Relaxed structures: VPt3Zn2

In VPt3Zn2, every V atom was replaced by Mo, Ta or W. Each began in the structure of VPt3Zn2, and the atoms and the lattice relaxed within its symmetry.

VPt3Zn2 (P4/mmm), relaxed in AM05 (VASP):
{"group": "P4/mmm", "cell": {"a": 2.76, "c": 10.927}, "sites": [["Pt", "1d", 0.5, 0.5, 0.5], ["Pt", "2h", 0.5, 0.5, 0.1641], ["V", "1a", 0, 0, 0], ["Zn", "2g", 0, 0, 0.3356]]}

VPt3Zn2 (P4/mmm), relaxed in r2SCAN+D3(BJ)-ATM (our DFT code):
{"group": "P4/mmm", "cell": {"a": 2.777, "c": 10.921}, "sites": [["Pt", "1d", 0.5, 0.5, 0.5], ["Pt", "2h", 0.5, 0.5, 0.1652], ["V", "1a", 0, 0, 0], ["Zn", "2g", 0, 0, 0.3362]]}

VPt3Zn2 (P4/mmm), relaxed in HSEsol (our DFT code):
{"group": "P4/mmm", "cell": {"a": 2.746, "c": 10.961}, "sites": [["Pt", "1d", 0.5, 0.5, 0.5], ["Pt", "2h", 0.5, 0.5, 0.1648], ["V", "1a", 0, 0, 0], ["Zn", "2g", 0, 0, 0.3357]]}

VPt3Zn2 (P4/mmm), relaxed in HSE06 (our DFT code):
{"group": "P4/mmm", "cell": {"a": 2.768, "c": 11.075}, "sites": [["Pt", "1d", 0.5, 0.5, 0.5], ["Pt", "2h", 0.5, 0.5, 0.1641], ["V", "1a", 0, 0, 0], ["Zn", "2g", 0, 0, 0.3355]]}

VPt3Zn2 (P4/mmm), relaxed in rev-vdW-DF2 (CP2K):
{"group": "P4/mmm", "cell": {"a": 2.792, "c": 11.076}, "sites": [["Pt", "1d", 0.5, 0.5, 0.5], ["Pt", "2h", 0.5, 0.5, 0.163], ["V", "1a", 0, 0, 0], ["Zn", "2g", 0, 0, 0.3353]]}

MoPt3Zn2 (P4/mmm), relaxed in PBEsol (our DFT code):
{"group": "P4/mmm", "cell": {"a": 2.767, "c": 11.216}, "sites": [["Mo", "1a", 0, 0, 0], ["Pt", "1d", 0.5, 0.5, 0.5], ["Pt", "2h", 0.5, 0.5, 0.1717], ["Zn", "2g", 0, 0, 0.3393]]}

MoPt3Zn2 (P4/mmm), relaxed in r2SCAN+D3(BJ)-ATM (our DFT code):
{"group": "P4/mmm", "cell": {"a": 2.775, "c": 11.232}, "sites": [["Mo", "1a", 0, 0, 0], ["Pt", "1d", 0.5, 0.5, 0.5], ["Pt", "2h", 0.5, 0.5, 0.1729], ["Zn", "2g", 0, 0, 0.3397]]}

MoPt3Zn2 (P4/mmm), relaxed in r2SCAN-L (VASP):
{"group": "P4/mmm", "cell": {"a": 2.805, "c": 11.33}, "sites": [["Mo", "1a", 0, 0, 0], ["Pt", "1d", 0.5, 0.5, 0.5], ["Pt", "2h", 0.5, 0.5, 0.1719], ["Zn", "2g", 0, 0, 0.3393]]}

MoPt3Zn2 (P4/mmm), relaxed in HSE06 (our DFT code):
{"group": "P4/mmm", "cell": {"a": 2.768, "c": 11.368}, "sites": [["Mo", "1a", 0, 0, 0], ["Pt", "1d", 0.5, 0.5, 0.5], ["Pt", "2h", 0.5, 0.5, 0.17], ["Zn", "2g", 0, 0, 0.3382]]}

TaPt3Zn2 (P4/mmm), relaxed in PBEsol (our DFT code):
{"group": "P4/mmm", "cell": {"a": 2.829, "c": 10.964}, "sites": [["Pt", "1d", 0.5, 0.5, 0.5], ["Pt", "2h", 0.5, 0.5, 0.1774], ["Ta", "1a", 0, 0, 0], ["Zn", "2g", 0, 0, 0.3422]]}

TaPt3Zn2 (P4/mmm), relaxed in r2SCAN+D3(BJ)-ATM (our DFT code):
{"group": "P4/mmm", "cell": {"a": 2.841, "c": 10.951}, "sites": [["Pt", "1d", 0.5, 0.5, 0.5], ["Pt", "2h", 0.5, 0.5, 0.1782], ["Ta", "1a", 0, 0, 0], ["Zn", "2g", 0, 0, 0.3426]]}

TaPt3Zn2 (P4/mmm), relaxed in r2SCAN-L (VASP):
{"group": "P4/mmm", "cell": {"a": 2.866, "c": 11.076}, "sites": [["Pt", "1d", 0.5, 0.5, 0.5], ["Pt", "2h", 0.5, 0.5, 0.1769], ["Ta", "1a", 0, 0, 0], ["Zn", "2g", 0, 0, 0.3422]]}

TaPt3Zn2 (P4/mmm), relaxed in HSE06 (our DFT code):
{"group": "P4/mmm", "cell": {"a": 2.839, "c": 11.109}, "sites": [["Pt", "1d", 0.5, 0.5, 0.5], ["Pt", "2h", 0.5, 0.5, 0.1753], ["Ta", "1a", 0, 0, 0], ["Zn", "2g", 0, 0, 0.3422]]}

WPt3Zn2 (P4/mmm), relaxed in PBEsol (our DFT code):
{"group": "P4/mmm", "cell": {"a": 2.775, "c": 11.204}, "sites": [["Pt", "1d", 0.5, 0.5, 0.5], ["Pt", "2h", 0.5, 0.5, 0.1714], ["W", "1a", 0, 0, 0], ["Zn", "2g", 0, 0, 0.3398]]}

WPt3Zn2 (P4/mmm), relaxed in AM05 (VASP):
{"group": "P4/mmm", "cell": {"a": 2.769, "c": 11.207}, "sites": [["Pt", "1d", 0.5, 0.5, 0.5], ["Pt", "2h", 0.5, 0.5, 0.1711], ["W", "1a", 0, 0, 0], ["Zn", "2g", 0, 0, 0.3396]]}

WPt3Zn2 (P4/mmm), relaxed in r2SCAN+D3(BJ)-ATM (our DFT code):
{"group": "P4/mmm", "cell": {"a": 2.783, "c": 11.217}, "sites": [["Pt", "1d", 0.5, 0.5, 0.5], ["Pt", "2h", 0.5, 0.5, 0.1721], ["W", "1a", 0, 0, 0], ["Zn", "2g", 0, 0, 0.3401]]}

WPt3Zn2 (P4/mmm), relaxed in r2SCAN-L (VASP):
{"group": "P4/mmm", "cell": {"a": 2.809, "c": 11.34}, "sites": [["Pt", "1d", 0.5, 0.5, 0.5], ["Pt", "2h", 0.5, 0.5, 0.1712], ["W", "1a", 0, 0, 0], ["Zn", "2g", 0, 0, 0.3397]]}

WPt3Zn2 (P4/mmm), relaxed in HSEsol (our DFT code):
{"group": "P4/mmm", "cell": {"a": 2.759, "c": 11.229}, "sites": [["Pt", "1d", 0.5, 0.5, 0.5], ["Pt", "2h", 0.5, 0.5, 0.1705], ["W", "1a", 0, 0, 0], ["Zn", "2g", 0, 0, 0.3393]]}

WPt3Zn2 (P4/mmm), relaxed in HSE06 (our DFT code):
{"group": "P4/mmm", "cell": {"a": 2.781, "c": 11.335}, "sites": [["Pt", "1d", 0.5, 0.5, 0.5], ["Pt", "2h", 0.5, 0.5, 0.1693], ["W", "1a", 0, 0, 0], ["Zn", "2g", 0, 0, 0.3389]]}

WPt3Zn2 (P4/mmm), relaxed in rev-vdW-DF2 (CP2K):
{"group": "P4/mmm", "cell": {"a": 2.8, "c": 11.354}, "sites": [["Pt", "1d", 0.5, 0.5, 0.5], ["Pt", "2h", 0.5, 0.5, 0.1693], ["W", "1a", 0, 0, 0], ["Zn", "2g", 0, 0, 0.3388]]}

TaPt3Zn2 (P4/mmm), held on the lattice of VPt3Zn2, relaxed in r2SCAN (our DFT code):
{"group": "P4/mmm", "cell": {"a": 2.783, "c": 10.947}, "sites": [["Pt", "1d", 0.5, 0.5, 0.5], ["Pt", "2h", 0.5, 0.5, 0.1789], ["Ta", "1a", 0, 0, 0], ["Zn", "2g", 0, 0, 0.3424]]}

TaPt3Zn2 (P4/mmm), held on the lattice of VPt3Zn2, relaxed in PBEsol (our DFT code):
{"group": "P4/mmm", "cell": {"a": 2.765, "c": 10.93}, "sites": [["Pt", "1d", 0.5, 0.5, 0.5], ["Pt", "2h", 0.5, 0.5, 0.1784], ["Ta", "1a", 0, 0, 0], ["Zn", "2g", 0, 0, 0.3421]]}

TaPt3Zn2 (P4/mmm), held on the lattice of VPt3Zn2, relaxed in r2SCAN+D3(BJ)-ATM (our DFT code):
{"group": "P4/mmm", "cell": {"a": 2.777, "c": 10.921}, "sites": [["Pt", "1d", 0.5, 0.5, 0.5], ["Pt", "2h", 0.5, 0.5, 0.1792], ["Ta", "1a", 0, 0, 0], ["Zn", "2g", 0, 0, 0.3424]]}

TaPt3Zn2 (P4/mmm), held on the lattice of VPt3Zn2, relaxed in r2SCAN-L (VASP):
{"group": "P4/mmm", "cell": {"a": 2.806, "c": 11.025}, "sites": [["Pt", "1d", 0.5, 0.5, 0.5], ["Pt", "2h", 0.5, 0.5, 0.1783], ["Ta", "1a", 0, 0, 0], ["Zn", "2g", 0, 0, 0.3421]]}

TaPt3Zn2 (P4/mmm), held on the lattice of VPt3Zn2, relaxed in HSE06 (our DFT code):
{"group": "P4/mmm", "cell": {"a": 2.768, "c": 11.074}, "sites": [["Pt", "1d", 0.5, 0.5, 0.5], ["Pt", "2h", 0.5, 0.5, 0.1772], ["Ta", "1a", 0, 0, 0], ["Zn", "2g", 0, 0, 0.3421]]}
